Tetragonal Ti2Ru3IrAl2 from first principles

This crystal was built from Ti2Ru3RhAl2 (I-4m2; itself made from RuAl by substitution) by replacing Rh by Ir.

Method
Structure relaxed by r2SCAN in a DFT program. Relaxed separately: the hybrid HSE06 and PBEsol.

Computing times, on virtual CPUs of a shared AMD EPYC server
Method | k-points | One run
r2SCAN | 9×9×9 | 99 s on 1 CPU
PBEsol | 9×9×9 | 65 s on 1 CPU
r2SCAN+SOC | 9×9×9 | 1.9 min on 2 CPUs
HSE06 | 7×7×7 | 90 s on 6 CPUs
PBEsol+DMFT (w2dynamics) | 10×10×10 | not given
One run is the wall time to compute the 8-atom cell from scratch, at fixed geometry with those k-points, plus any analysis of its bands, orbitals and charges, which differs between methods. DMFT's k-points and times are for primitive cells, which can have fewer atoms, and one run covers its bands and all the iterations of its loop.

The resistivity is only the part that phonons cause in a perfect, ordered crystal, by the Boltzmann equation with harmonic phonons and no thermal expansion. In tests, half of 74 compounds measured 1.1 to 2 times r2SCAN's value, or 1.2 to 2.1 times PBEsol's, in part from their defects. A quarter measured more, carbides often several times as much, and a few about a third less than was computed. Spin-orbit coupling is left out, and can matter with Ir: in tests with Ta, W, Re, Ir and Pt, leaving it out put the resistivity 4 to 36% low. The mean over directions is the inverse of the mean conductivity, and is near a polycrystal's value. HSE06 tends to make a metal's bands too wide and its moments too large, so a GGA is often nearer to measurement.

Structure
{"space_group": "I-4m2 (No. 119)", "abc_angstrom": [4.273, 4.273, 12.15], "angles": [90, 90, 90], "sites": [["Al", "4e", 0, 0, 0.1226], ["Ti", "4e", 0, 0, 0.3754], ["Ru", "4f", 0.5, 0, 0], ["Ru", "2d", 0.5, 0, 0.25], ["Ir", "2c", 0, 0.5, 0.25]]}

Properties
Formation energy (eV/atom): r2SCAN gives −0.957, HSE06 gives −1.108, PBEsol gives −0.849
Volume per atom (Å³): r2SCAN gives 13.86, HSE06 gives 13.71, PBEsol gives 13.69
Resistivity from phonons at 300 K (mean over directions), in μΩ cm: r2SCAN gives 16.3, PBEsol gives 16.0
Bulk modulus (GPa): PBEsol gives 237

It has no band gap in r2SCAN. It has none in HSE06 either. Dynamical mean-field theory (PBEsol+DMFT in w2dynamics; U = 4.7 eV and J = 0.62 eV on Ru d; U = 3.7 eV and J = 0.57 eV on Ti d) describes the paramagnet at 600 K. Such results depend on U and J. The paramagnet is a Fermi liquid. It has a mass enhancement of 1.1 and no large unscreened d moment.

Stability
At 0 K, r2SCAN finds no imaginary vibration in a supercell of 216 atoms.